Relaxed structures: InAlN2

Films of InAlN2 with (100) faces were cut to different thicknesses. Each has the bulk's composition, and bare surfaces. Indices refer to the conventional cell of the ordered crystal (Pmn21). The in-plane lattice was held at the bulk's, and all atoms relaxed.

The (100) surface of InAlN2 (Pmn21), 4.9 Å film, relaxed in PBEsol (VASP):
12
Lattice="5.8437 0 0 0 5.2889 0 0 0 16.2959" pbc="T T F"
N 3.536 2.101 6.369
In 3.645 0.036 6.519
N 5.542 4.476 6.601
Al 5.199 2.719 6.768
N 0.331 1.847 8.148
In 2.378 2.586 8.148
N 2.325 4.747 8.148
Al 0.499 5.211 8.148
Al 5.199 2.719 9.528
N 5.542 4.476 9.695
In 3.645 0.036 9.777
N 3.536 2.101 9.927

The (100) surface of InAlN2 (Pmn21), 6.6 Å film, relaxed in PBEsol (VASP):
16
Lattice="5.8437 0 0 0 5.2889 0 0 0 17.9438" pbc="T T F"
N 3.499 2.108 6.335
In 3.589 0.05 6.528
N 5.457 4.469 6.674
Al 5.127 2.719 6.86
In 2.322 2.6 8.044
N 2.287 4.76 8.127
Al 0.467 5.238 8.121
N 0.29 1.856 8.163
N 3.557 2.116 9.817
Al 5.376 2.593 9.823
N 5.554 4.501 9.781
In 3.521 5.244 9.9
Al 0.717 0.074 11.084
N 0.386 1.824 11.27
In 2.255 2.695 11.415
N 2.344 4.752 11.609

The (100) surface of InAlN2 (Pmn21), 8.2 Å film, relaxed in PBEsol (VASP):
20
Lattice="5.8437 0 0 0 5.2889 0 0 0 19.5918" pbc="T T F"
N 3.551 2.108 6.315
In 3.635 0.051 6.486
N 5.495 4.47 6.698
Al 5.167 2.719 6.875
In 2.362 2.603 8.027
N 2.311 4.761 8.071
N 0.33 1.862 8.198
Al 0.495 5.237 8.166
N 3.56 2.133 9.796
Al 5.391 2.617 9.796
N 5.591 4.531 9.796
In 3.518 5.24 9.796
N 0.33 1.862 11.394
Al 0.495 5.237 11.426
N 2.311 4.761 11.521
In 2.362 2.603 11.565
Al 5.167 2.719 12.717
N 5.495 4.47 12.894
In 3.635 0.051 13.105
N 3.551 2.108 13.276

The (100) surface of InAlN2 (Pmn21), 9.9 Å film, relaxed in PBEsol (VASP):
24
Lattice="5.8437 0 0 0 5.2889 0 0 0 21.2397" pbc="T T F"
N 3.51 2.107 6.297
In 3.583 0.051 6.478
N 5.434 4.466 6.736
Al 5.113 2.714 6.901
In 2.305 2.607 7.992
N 2.26 4.761 8.062
N 0.287 1.864 8.217
Al 0.447 5.24 8.187
N 3.535 2.133 9.739
Al 5.357 2.618 9.836
N 5.545 4.533 9.835
In 3.482 5.249 9.777
N 0.298 1.889 11.405
Al 0.487 5.263 11.404
In 2.362 2.604 11.462
N 2.309 4.778 11.501
N 5.557 4.508 13.023
Al 5.396 2.596 13.053
N 3.584 2.117 13.178
In 3.539 5.252 13.248
Al 0.731 0.07 14.339
N 0.41 1.822 14.503
In 2.261 2.695 14.762
N 2.333 4.751 14.943
